Relaxed structures: Mn3Ge

One point defect at a time was put into Mn3Ge: Mn vacancy; Ge vacancy; Mn-on-Ge antisite. The perfect cell has 24 atoms. Its lattice was held, and the atoms relaxed.

A neutral Mn vacancy in Mn3Ge (P63/mmc), 24-atom cell, spin-polarized, relaxed in PBEsol (Quantum ESPRESSO):
23
Lattice="-2.5433 -4.4051 -4.1045 2.5433 -4.4051 4.1045 -5.0866 0 4.1045" pbc="T T T"
Mn -3.776 -5.115 -1.053
Mn -1.31 -5.115 -0.999
Ge -5.087 -5.875 1.026
Mn -2.533 -5.834 1.023
Mn -3.757 -3.716 0.994
Mn -1.294 -3.697 0.973
Ge -2.56 -1.5 0.964
Mn -0.011 -1.429 1.029
Mn -1.249 -8.102 1.079
Ge 0.016 -5.906 1.088
Mn -6.416 -3.716 1.059
Mn -5.111 -7.361 3.081
Ge -2.539 -7.341 3.096
Mn -3.787 -5.102 3.076
Mn -1.349 -5.086 3.056
Mn 1.349 -5.086 3.101
Mn -2.519 -2.956 3.075
Ge -5.091 -2.936 3.061
Ge 0 -2.936 3.078
Mn -3.843 -0.697 3.08
Mn -2.543 -5.846 5.131
Mn -3.757 -3.693 5.119
Mn -1.329 -3.693 5.143
